Orthorhombic Cd2Hg3Te5 from first principles

The starting structure is that of HgTe (F-43m), with 2/5 of the Hg replaced by Cd in one ordered arrangement.

The geometry is from HSE06 (our DFT code, 420 eV cutoff) under symmetry constraints. Values from r2SCAN (our DFT code), the machine-learned potential MACE-MPA-0 and PBEsol (our DFT code) follow a separate relaxation.

Computing times, on virtual CPUs of a shared AMD EPYC server
Method | k-points | One run
HSE06 (our DFT code) | 5×5×5 | 96 s on 8 CPUs
HSE06 (VASP) | 4×4×4 | not given
PBEsol (our DFT code) | 5×5×5 | 1.7 min on 1 CPU
r2SCAN (our DFT code) | 5×5×5 | 2.5 min on 1 CPU
MACE-MPA-0 | n/a | under 1 s on 1 CPU
One run is the wall time to compute the 10-atom cell from scratch, at fixed geometry with those k-points, plus any analysis of its bands, orbitals and charges, which differs between methods. Semilocal runs correct the energies, forces and stresses of HSE06 (VASP) for a coarse k-mesh, and a single run's time leaves them out.

Spin-orbit coupling is left out of the properties listed below, though the crystal holds Hg and Te.

The crystal is orthorhombic, Imm2 (No. 44), with a = 4.649 Å, b = 23.214 Å, c = 6.551 Å. Its sites are Cd 4d (0, 0.1000, 0.000); Te 4d (0, 0.2000, 0.750), 4d (0, 0.4000, 0.750), 2a (0, 0, 0.750); Hg 4d (0, 0.2999, 0.000), 2b (1/2, 0, 0.500). Cd has 4 Te at 2.84 Å; Hg has 4 Te at 2.84 Å.

At 0 K, PBEsol finds no imaginary vibration at the zone centre.

Band gap (eV): HSE06 gives 0.51, r2SCAN gives 0.13, PBEsol gives 0.00
Formation energy (eV/atom): HSE06 gives −0.405, r2SCAN gives −0.341, MACE-MPA-0 gives −0.310, PBEsol gives −0.237
Volume per atom (Å³): HSE06 gives 35.35, r2SCAN gives 35.40, MACE-MPA-0 gives 36.91, PBEsol gives 34.38
Bulk modulus (GPa): MACE-MPA-0 gives 35, PBEsol gives 42
Shear modulus (GPa): MACE-MPA-0 gives 13, PBEsol gives 14
Debye temperature from elasticity (K): MACE-MPA-0 gives 143, PBEsol gives 145
Highest TO phonon at Γ (cm⁻¹): MACE-MPA-0 gives 137, PBEsol gives 151

In HSE06 the gap is direct; the valence edge is mainly Te p; the conduction edge is mainly Te s and Hg s. The force field Stillinger-Weber disagrees on the highest TO phonon at Γ, giving 193 cm⁻¹.